Crystal record: W4Mn5Cr3Ge2Si2 (Fmm2)

W4Mn5Cr3Ge2Si2 was built from V2Mn4GeSi (P4/mmm) by rearranging the Si and V atoms into a pattern of space group P4/mmm, then replacing V by W, then replacing 37.5% of the Mn by Cr in an ordered pattern.

Method
The geometry is from r2SCAN (our DFT code, 500 eV cutoff) under symmetry constraints. Single-point runs followed with the hybrid HSE06 (our DFT code). Values from PBEsol (our DFT code) follow a separate relaxation.

Computing times, on virtual CPUs of a shared AMD EPYC server
Method | k-points | One run
r2SCAN (our DFT code) | 6×6×6 | 3.1 min on 1 CPU
r2SCAN (GPAW) | 6×6×6 | not given
PBEsol (our DFT code) | 6×6×6 | 2.1 min on 1 CPU
HSE06 (our DFT code) | 6×6×6 | 2.6 min on 12 CPUs
HSEsol (our DFT code) | 6×6×6 | 1.9 min on 12 CPUs
PBEsol+DMFT (w2dynamics) | 6×6×6 | not given
One run is the wall time to compute the 16-atom cell from scratch, at fixed geometry with those k-points, plus any analysis of its bands, orbitals and charges, which differs between methods. DMFT's k-points and times are for primitive cells, which can have fewer atoms, and one run covers its bands and all the iterations of its loop.

The properties listed below are for a state with no moment on Cr or Mn. The formation energy's elemental references include antiferromagnetic fcc Mn. HSE06 tends to make a metal's bands too wide and its moments too large, so a GGA is often nearer to measurement. The density of states is a broadened average over interpolated bands, and can be 20% or more from the value at the Fermi level itself.

Structure
{"space_group": "Fmm2 (No. 42)", "abc_angstrom": [8.44, 8.442, 11.231], "angles": [90, 90, 90], "sites": [["W", "8c", 0, 0.2502, 0.2504], ["W", "8d", 0.2498, 0, 0.2503], ["Si", "8c", 0, 0.2482, 0.0001], ["Mn", "8b", 0.25, 0.25, 0.1197], ["Cr", "8b", 0.25, 0.25, 0.3786], ["Mn", "4a", 0, 0, 0.1227], ["Cr", "4a", 0, 0, 0.6209], ["Mn", "4a", 0, 0, 0.8797], ["Mn", "4a", 0, 0, 0.3784], ["Ge", "8d", 0.2487, 0, 0.0001]]}

Properties
Method | Formation energy (eV/atom) | Volume per atom (Å³) | Density of states within 0.4 eV of E_F (states/eV per atom)
r2SCAN | 0.116 | 12.50 | 0.81
HSE06 | n/a | n/a | 0.48
PBEsol | −0.124 | 12.37 | 0.89

It has no band gap in r2SCAN, and the states at the Fermi level are mainly Mn d and Cr d. It has none in HSE06 or HSEsol either. Dynamical mean-field theory (PBEsol+DMFT in w2dynamics; U = 4.5 eV and J = 0.7 eV on Cr d; U = 6 eV and J = 0.76 eV on Mn d) describes the paramagnet at 600 K. Such results depend on U and J. The paramagnet is a Fermi liquid. It has a mass enhancement of 1.4 and no large unscreened d moment.

Stability
At 0 K, the machine-learned potential MACE-MPA-0 finds no imaginary vibration in a supercell of 64 atoms. In r2SCAN it is unstable against its elements.